Relaxed structures: WMoTe4

Sheets with different numbers of (100) layers were taken from layered WMoTe4, stacked as in the bulk. Indices refer to the conventional cell of the ordered crystal (Cm). On the hexagonal axes of the simpler crystal in which Mo and W aren't told apart, (100) is of the type {0001}. Each sheet stands free in vacuum, and its atoms and in-plane lattice relaxed.

A sheet of WMoTe4 (Cm), 1 layer, relaxed in r2SCAN+rVV10:
6
Lattice="3.5388 0 0 0 6.1306 0 0 0 16.6516" pbc="T T F"
Te 0 2.042 6.532
Te 1.769 5.11 6.526
W 1.769 3.072 8.324
Mo 0 6.125 8.324
Te 0 2.042 10.117
Te 1.769 5.11 10.123

A sheet of WMoTe4 (Cm), 2 layers, relaxed in r2SCAN+rVV10:
12
Lattice="3.542 0 0 0 6.1366 0 0 0 23.7708" pbc="T T F"
Te 0 2.046 6.517
Te 1.771 5.118 6.512
W 1.771 3.077 8.308
Mo 0 6.134 8.308
Te 0 2.046 10.102
Te 1.771 5.118 10.108
Te 0 0.006 13.662
Te 1.771 3.071 13.666
Mo 1.771 1.023 15.459
W 0 4.101 15.458
Te 0 0.006 17.256
Te 1.771 3.071 17.251

A sheet of WMoTe4 (Cm), 4 layers, relaxed in r2SCAN+rVV10:
24
Lattice="3.544 0 0 0 6.1399 0 0 0 38.0091" pbc="T T F"
Te 0 2.049 6.512
Te 1.772 5.122 6.507
W 1.772 3.08 8.302
Mo 0 6.138 8.302
Te 0 2.049 10.095
Te 1.772 5.122 10.101
Te 0 0.01 13.643
Te 1.772 3.076 13.647
Mo 1.772 1.026 15.438
W 0 4.108 15.437
Te 0 0.009 17.237
Te 1.772 3.077 17.23
Te 1.772 1.038 20.771
Te 0 4.104 20.776
Mo 0 2.053 22.567
W 1.772 5.136 22.566
Te 1.772 1.038 24.366
Te 0 4.105 24.358
Te 0 2.065 27.907
Te 1.772 5.132 27.912
W 0 0.023 29.703
Mo 1.772 3.082 29.704
Te 0 2.065 31.5
Te 1.772 5.132 31.495

A sheet of WMoTe4 (Cm), 4 layers, relaxed in rVV10:
24
Lattice="3.6008 0 0 0 6.2384 0 0 0 38.0091" pbc="T T F"
Te 0 2.082 6.476
Te 1.8 5.206 6.472
Mo 0 0 8.297
W 1.8 3.131 8.297
Te 0 2.083 10.121
Te 1.8 5.206 10.127
Te 0 0.011 13.61
Te 1.8 3.126 13.613
Mo 1.8 1.043 15.435
W 0 4.174 15.433
Te 0 0.011 17.264
Te 1.8 3.126 17.258
Te 1.8 1.054 20.745
Te 0 4.169 20.748
Mo 0 2.086 22.57
W 1.8 5.218 22.568
Te 1.8 1.054 24.399
Te 0 4.17 24.393
Te 0 2.097 27.882
Te 1.8 5.213 27.885
W 0 0.022 29.707
Mo 1.8 3.13 29.709
Te 0 2.097 31.535
Te 1.8 5.213 31.531
